Crystal record: Tl2In3Br3I2 (C2/m)

Tl2In3Br3I2 was built from Tl5Br3I2 (C2/m) by replacing 60% of the Tl by In in an ordered pattern.

How was it computed?
Structure relaxed by r2SCAN in our DFT code. Also run on that structure: the hybrid HSE06 (our DFT code). Relaxed separately: PBEsol (our DFT code).

Computing times, on virtual CPUs of a shared AMD EPYC server
Method | k-points | One run
r2SCAN (our DFT code) | 6×6×6 | 76 s on 2 CPUs
PBEsol (our DFT code) | 6×6×6 | 96 s on 1 CPU
OFR2 (VASP) | 6×6×6 | not given
r2SCAN+SOC (our DFT code) | 6×6×6 | 66 s on 6 CPUs
HSE06 (our DFT code) | 3×3×3 | 42 s on 2 CPUs
sX-LDA (VASP) | 3×3×3 | not given
One run is the wall time to compute the 10-atom cell from scratch, at fixed geometry with those k-points, plus any analysis of its bands, orbitals and charges, which differs between methods.

Spin-orbit coupling is left out of the properties listed below, though the crystal holds I and Tl. The formation energy's elemental references include the Br2 molecule and the I2 molecule.

Where are the atoms?
data_Tl2In3Br3I2
_symmetry_space_group_name_H-M 'C2/m'
_symmetry_Int_Tables_number 12
_cell_length_a 17.017
_cell_length_b 4.742
_cell_length_c 12.02
_cell_angle_alpha 90
_cell_angle_beta 125.74
_cell_angle_gamma 90
loop_
_atom_site_label
_atom_site_fract_x
_atom_site_fract_y
_atom_site_fract_z
Br1 0 0.5 0.5
Br2 0.1155 0 0.8602
I1 0.6461 0 0.2543
In1 0 0 0
In2 0.0887 0 0.4105
Tl1 0.2859 0 0.2006

Tl has 4 Br at 3.23 to 3.36 and 2 I at 3.67 Å.

What does the calculation predict?
Band gap (eV): r2SCAN gives 1.54, HSE06 gives 1.81, PBEsol gives 0.88
Formation energy (eV/atom): r2SCAN gives −0.825, PBEsol gives −0.698
Volume per atom (Å³): r2SCAN gives 39.37, PBEsol gives 36.70
Bulk modulus (GPa): PBEsol gives 16
Harmonic-mean electron mass (m_e): r2SCAN gives 0.289, PBEsol gives 0.240
Harmonic-mean hole mass (m_e): r2SCAN gives 0.39, PBEsol gives 0.29

In r2SCAN the gap is indirect; the valence edge is mainly In s and I p; the conduction edge is mainly In p and Tl p.

What is known of its stability?
At 0 K, r2SCAN finds a vibration that is very soft or unstable.